Relaxed structures: Co7Pt6

Films of Co7Pt6 with (10-11) faces were cut to different thicknesses. Each has the bulk's composition, and bare surfaces. The in-plane lattice was held at the bulk's, and all atoms relaxed.

Co7Pt6 (R-3m), spin-polarized, relaxed in PBEsol:
{"group": "R-3m", "cell": {"a": 4.712, "c": 25.789}, "sites": [["Co", "3a", 0, 0, 0], ["Co", "18h", 0.0026, 0.5013, 0.4095], ["Pt", "6c", 0, 0, 0.164], ["Pt", "6c", 0, 0, 0.3465], ["Pt", "6c", 0, 0, 0.4507]]}

The (10-11) surface of Co7Pt6 (R-3m), 4.0 Å film, spin-polarized, relaxed in r2SCAN:
13
Lattice="4.7541 0 0 -2.3771 8.7843 0 0 0 16.6329" pbc="T T F"
Co 0 6.412 6.734
Pt 2.377 5.134 6.813
Pt 2.377 7.786 7.064
Co 1.153 1.34 7.802
Co 3.601 1.34 7.802
Pt 0 4.118 7.806
Co 0 8.141 8.316
Pt 2.377 3.379 8.827
Co -1.224 6.157 8.831
Co 1.224 6.157 8.831
Pt 2.377 8.496 9.569
Pt 0 2.363 9.82
Co 2.377 1.085 9.898

The (10-11) surface of Co7Pt6 (R-3m), 4.0 Å film, spin-polarized, relaxed in PBEsol:
13
Lattice="4.7118 0 0 -2.3559 8.7034 0 0 0 16.6329" pbc="T T F"
Pt 2.356 5.095 6.816
Co 0 6.317 6.753
Pt 2.356 7.714 7.078
Co 1.159 1.357 7.824
Co 3.553 1.357 7.824
Pt 0 4.027 7.76
Co 0 8.066 8.316
Co -1.197 6.071 8.808
Co 1.197 6.071 8.808
Pt 2.356 3.401 8.873
Pt 2.356 8.417 9.554
Pt 0 2.333 9.817
Co 2.356 1.111 9.879

The (10-11) surface of Co7Pt6 (R-3m), 8.1 Å film, spin-polarized, relaxed in r2SCAN:
26
Lattice="4.7541 0 0 -2.3771 8.7843 0 0 0 20.6633" pbc="T T F"
Co 0 6.324 6.674
Pt 2.377 5.129 6.757
Pt 2.377 7.84 7.142
Pt 0 3.923 7.701
Co 1.153 1.409 7.784
Co 3.601 1.409 7.784
Co 0 8.149 8.239
Co -1.184 6.068 8.748
Co 1.184 6.068 8.748
Pt 2.377 3.464 8.932
Pt 2.377 8.299 9.806
Co 2.377 1.101 9.882
Pt 0 2.189 10.016
Pt 0 4.665 10.647
Co 2.377 5.753 10.781
Pt 0 7.339 10.857
Pt 2.377 3.389 11.732
Co 1.184 0.786 11.915
Co 3.57 0.786 11.915
Co 2.377 7.489 12.424
Co -1.153 5.444 12.879
Co 1.153 5.444 12.879
Pt 0 2.931 12.962
Pt 0 7.797 13.521
Pt 2.377 1.724 13.906
Co 0 0.53 13.99

The (10-11) surface of Co7Pt6 (R-3m), 8.1 Å film, spin-polarized, relaxed in PBEsol:
26
Lattice="4.7118 0 0 -2.3559 8.7034 0 0 0 20.6633" pbc="T T F"
Co 0 6.262 6.71
Pt 2.356 5.096 6.779
Pt 2.356 7.783 7.185
Pt 0 3.884 7.675
Co 1.157 1.406 7.811
Co 3.555 1.406 7.811
Co 0 8.066 8.245
Co -1.169 6.003 8.756
Co 1.169 6.003 8.756
Pt 2.356 3.458 8.958
Pt 2.356 8.217 9.832
Co 2.356 1.084 9.865
Pt 0 2.167 9.999
Pt 0 4.623 10.665
Co 2.356 5.706 10.799
Pt 0 7.277 10.831
Pt 2.356 3.332 11.706
Co 1.169 0.787 11.907
Co 3.543 0.787 11.907
Co 2.356 7.428 12.418
Co -1.157 5.384 12.852
Co 1.157 5.384 12.852
Pt 0 2.906 12.988
Pt 0 7.711 13.478
Pt 2.356 1.694 13.885
Co 0 0.528 13.954

The (10-11) surface of Co7Pt6 (R-3m), 12.1 Å film, spin-polarized, relaxed in r2SCAN:
39
Lattice="4.7541 0 0 -2.3771 8.7843 0 0 0 24.6937" pbc="T T F"
Co 0 6.338 6.64
Pt 2.377 5.16 6.725
Pt 2.377 7.877 7.14
Pt 0 3.937 7.678
Co 1.149 1.438 7.78
Co 3.605 1.438 7.78
Co 0 8.167 8.211
Co -1.178 6.091 8.708
Co 1.178 6.091 8.708
Pt 2.377 3.478 8.901
Pt 2.377 8.295 9.817
Co 2.377 1.094 9.858
Pt 0 2.181 10.06
Pt 0 4.67 10.591
Co 2.377 5.732 10.7
Pt 0 7.356 10.948
Pt 2.377 3.273 11.659
Co 1.194 0.799 11.924
Co 3.56 0.799 11.924
Co 2.377 7.497 12.347
Co -1.183 5.411 12.77
Co 1.183 5.411 12.77
Pt 0 2.937 13.035
Pt 0 7.638 13.746
Co 0 0.478 13.993
Pt 2.377 1.54 14.102
Pt 2.377 4.029 14.634
Co 0 5.116 14.835
Pt 2.377 6.699 14.877
Pt 0 2.732 15.793
Co 1.199 0.119 15.986
Co 3.555 0.119 15.986
Co 0 6.827 16.483
Co -1.228 4.771 16.913
Co 1.228 4.771 16.913
Pt 2.377 2.273 17.015
Pt 2.377 7.117 17.554
Pt 0 1.05 17.969
Co 0 8.656 18.053

The (10-11) surface of Co7Pt6 (R-3m), 12.1 Å film, spin-polarized, relaxed in PBEsol:
39
Lattice="4.7118 0 0 -2.3559 8.7034 0 0 0 24.6937" pbc="T T F"
Co 0 6.262 6.692
Pt 2.356 5.106 6.788
Pt 2.356 7.787 7.176
Pt 0 3.897 7.698
Co 1.151 1.408 7.816
Co 3.561 1.408 7.816
Co 0 8.089 8.207
Co -1.161 6.043 8.748
Co 1.161 6.043 8.748
Pt 2.356 3.439 8.932
Pt 2.356 8.206 9.835
Co 2.356 1.061 9.864
Pt 0 2.153 10.036
Pt 0 4.627 10.615
Co 2.356 5.671 10.724
Pt 0 7.291 10.963
Pt 2.356 3.235 11.662
Co 1.185 0.794 11.914
Co 3.527 0.794 11.914
Co 2.356 7.428 12.347
Co -1.171 5.359 12.78
Co 1.171 5.359 12.78
Pt 0 2.918 13.031
Pt 0 7.564 13.73
Co 0 0.481 13.97
Pt 2.356 1.525 14.078
Pt 2.356 3.999 14.658
Co 0 5.092 14.83
Pt 2.356 6.65 14.859
Pt 0 2.714 15.762
Co 1.195 0.11 15.945
Co 3.517 0.11 15.945
Co 0 6.767 16.487
Co -1.205 4.744 16.878
Co 1.205 4.744 16.878
Pt 2.356 2.255 16.996
Pt 2.356 7.068 17.518
Pt 0 1.047 17.906
Co 0 8.594 18.001
